Orthorhombic KHoCrO4 from first principles

The starting structure is that of KSrVO4 (P212121), with Sr replaced by Ho, and V replaced by Cr.

VASP relaxed the atoms and the lattice in PBE+U, with PBE PAW potentials (O, K_sv, Cr_pv, Ho_3), a 520 eV cutoff, Gaussian smearing of 0.05 eV, U = 3.7 eV on Cr d and 4×3×3 k-points along the computed cell's own vectors. r2SCAN was run once at that geometry, with no U, from the same starting spins. Its potential for Cr has the 3p shell in the core. The spins are collinear and spin–orbit coupling is left out, so no moment has an orbital part. An atom's moment is the part within a sphere round it, so the atoms' moments needn't add up to the cell's. In a test, such moments on V to Ni lay typically 0.2 to 0.4 μB from measured ordered moments. In a test, a search of spin orders like the one below ended with antiparallel spins for three in four known antiferromagnets, and with parallel ones for seven in eight ferromagnets.

Computing times, on virtual CPUs of a shared server
Method | k-points | Work | Runs | Total CPU time
PBE+U (VASP) | 4×3×3 | 1 cell of 28 atoms, relaxed | 7 | 4.3 h
r2SCAN (VASP) | 4×3×3 | 1 cell of 28 atoms, fixed geometry | 1 | 61 min
A total includes any relaxation, mostly from another method's geometry, and further runs for band edges, spin states, other properties or references, whose cells and meshes can differ.

The atoms moved far, or the cell changed much in shape, as it relaxed. So its bonds may not be those of the starting structure. The 4f electrons of Ho are frozen in the core, as in Ho³⁺, so no computed moment includes theirs. By Hund's rules the free ion has 10 μB, from spin and orbit together, and a crystal's field can lower that. The PBE+U formation energy is against the pure elements, each relaxed by the same method but with no U on Cr. It includes the fitted corrections of Wang et al. (2021) that the Materials Project uses: −0.687 eV for each O and −1.999 eV for each Cr. In a test on known compounds, such values lay typically 0.05 eV per atom from measured enthalpies, and over 0.18 in one case of ten. It doesn't show whether the crystal is stable against other compounds.

The crystal is orthorhombic, P212121 (No. 19), with a = 5.618 Å, b = 6.791 Å, c = 9.748 Å. These and the sites are of the conventional cell, and the computed one has 28 atoms.

Element | Site | Position | Spin moment in PBE+U, without the 4f electrons of Ho (μB) | Spin moment in r2SCAN, without the 4f electrons of Ho (μB)
O | 4a | 0.4936, 0.4160, 0.4189 | −0.04 | −0.01
O | 4a | 0.2522, 0.5427, 0.1886 | −0.01 | 0.02
O | 4a | 0.2088, 0.2436, 0.0219 | −0.03 | −0.01
O | 4a | 0.2375, 0.0122, 0.3125 | −0.04 | −0.02
K | 4a | 0.0014, 0.9115, 0.0790 | 0.00 | 0.00
Cr | 4a | 0.0103, 0.4504, 0.0742 | 2.04 | 1.92
Ho | 4a | 0.4926, 0.2543, 0.2035 | 0.01 | 0.02

Net spin moment of the 28-atom cell, without the 4f electrons of Ho: PBE+U gives 8.00 μB, r2SCAN gives 8.00 μB
Formation energy: PBE+U gives −2.695 eV/atom
Volume: PBE+U gives 13.28 Å³ per atom

In PBE+U the state given has parallel spins, and a gap at the computed k-points. Its spins started with sizes of 4 μB on Cr. The crystal was first relaxed from a start with parallel spins, and two other patterns of signs were then tried at that geometry. The first state is the one given. The nearest other had antiparallel spins that cancel, and lay 3 meV per atom of Cr above it. So small a difference leaves the true order open. The relaxation kept the symmetry of the atoms and their starting spins. Any distortions of under 0.02 Å were then averaged out.